Relaxed structures: Hf3SnS8

In Hf3SnS8, every Hf atom was replaced by Ti, Ge or Nb. Each began in the structure of Hf3SnS8, and the atoms and the lattice relaxed within its symmetry.

Ge3SnS8 (P-4m2), held on the lattice of Hf3SnS8, relaxed in PBE (VASP):
{"group": "P-4m2", "cell": {"a": 4.375, "c": 13.249}, "sites": [["Ge", "1c", 0.5, 0.5, 0.5], ["Ge", "2e", 0, 0, 0.2565], ["S", "2g", 0, 0.5, 0.0945], ["S", "2g", 0, 0.5, 0.3385], ["S", "2g", 0, 0.5, 0.583], ["S", "2g", 0, 0.5, 0.8266], ["Sn", "1b", 0.5, 0.5, 0]]}
